Zr3Nb3Hg2 (R32)

This crystal was built from Zr3Au (Pm-3n) by replacing Au by Hg, then making a 1 + 1 superlattice of Zr and Nb (111) planes.

We optimised the atoms and lattice with plane-wave PBEsol in Quantum ESPRESSO, keeping the symmetry. For comparison we relaxed it with the machine-learned potential SevenNet-0 and LDA (GPAW).

Computing times, on virtual CPUs of a shared server
Method | k-points | One run
PBEsol (Quantum ESPRESSO) | 7×7×7 | 1.7 min on 6 CPUs
LDA (GPAW) | 7×7×7 | not given
r2SCAN (Quantum ESPRESSO) | 7×7×7 | 6.5 min on 6 CPUs
SevenNet-0 | n/a | under 1 s on 1 CPU
One run is the wall time to compute the 8-atom cell from scratch, at fixed geometry with those k-points, plus any analysis of its bands, orbitals and charges, which differs between methods.

The density of states is a broadened average over interpolated bands, and can be 20% or more from the value at the Fermi level itself. The orbitals' densities at the program's own Fermi level add up to more than the PBEsol density of states. Two such values in three are over 10% too low, and some by half.

data_Zr3Nb3Hg2
_symmetry_space_group_name_H-M 'R32'
_symmetry_Int_Tables_number 155
_cell_length_a 7.575
_cell_length_b 7.575
_cell_length_c 9.378
_cell_angle_alpha 90
_cell_angle_beta 90
_cell_angle_gamma 120
loop_
_atom_site_label
_atom_site_fract_x
_atom_site_fract_y
_atom_site_fract_z
Nb1 0 0.7619 0.5
Zr1 0 0.2589 0
Hg1 0 0 0.245

Method | Formation energy (eV/atom) | Volume per atom (Å³) | Bulk modulus (GPa) | Density of states within 0.4 eV of E_F (states/eV per atom)
PBEsol | −0.089 | 19.42 | n/a | 1.01
SevenNet-0 | 0.033 | 20.41 | 107 | n/a
LDA | −0.119 | 18.90 | n/a | 1.00

It has no band gap in PBEsol, and the states at the Fermi level are mainly Nb d and Zr d.

At 0 K, SevenNet-0 finds no imaginary vibration in a supercell of 64 atoms.